MgV4O8 (F-43m)

MgV4O8 was built from MgMn4O8 (F222) by replacing Mn by V.

The geometry is from PBE (GPAW, 800 eV cutoff) under symmetry constraints. Values from the machine-learned potential MACE-MPA-0 follow a separate relaxation.

Computing times, on virtual CPUs of a shared server
Method | k-points | One run
PBE (GPAW) | 6×6×6 | 2.3 min on 8 CPUs
MACE-MPA-0 | n/a | 1.1 s on 1 CPU
One run is the wall time to compute the 13-atom cell from scratch, at fixed geometry with those k-points, plus any analysis of its bands, orbitals and charges, which differs between methods.

A machine-learned potential finds that this structure, once disturbed, distorts and gains at least 14 meV per atom. The density of states is a broadened average over interpolated bands, and can be 20% or more from the value at the Fermi level itself. PBE often misses the gap of magnetic compounds like this one. Bulk MgV4O8 was computed with parallel spins. At its relaxed geometry under PBE, one antiparallel start ends about 70 meV per magnetic atom higher, and no other order was tried.

The crystal is cubic (F-43m). Its primitive cell in POSCAR format:
MgV4O8
1.0
0 4.1443 4.1443
4.1443 0 4.1443
4.1443 4.1443 0
O Mg V
8 1 4
Direct
0.8673 0.398 0.8673
0.8673 0.8673 0.8673
0.8673 0.8673 0.398
0.398 0.8673 0.8673
0.3875 0.3875 0.3875
0.3875 0.8374 0.3875
0.8374 0.3875 0.3875
0.3875 0.3875 0.8374
0.25 0.25 0.25
0.6319 0.6319 0.6319
0.6319 0.1042 0.6319
0.1042 0.6319 0.6319
0.6319 0.6319 0.1042

Property | PBE | MACE-MPA-0
Formation energy (eV/atom) | −2.311 | n/a
Spin moment per atom (μB) | 0.45 | n/a
Volume per atom (Å³) | 10.95 | 11.97
Density of states within 0.4 eV of E_F (states/eV per atom) | 0.48 | n/a

It has no band gap in PBE, and the states at the Fermi level are mainly V d.

At 0 K, MACE-MPA-0 finds it unstable, with imaginary vibration at the zone centre (down to 356i cm⁻¹).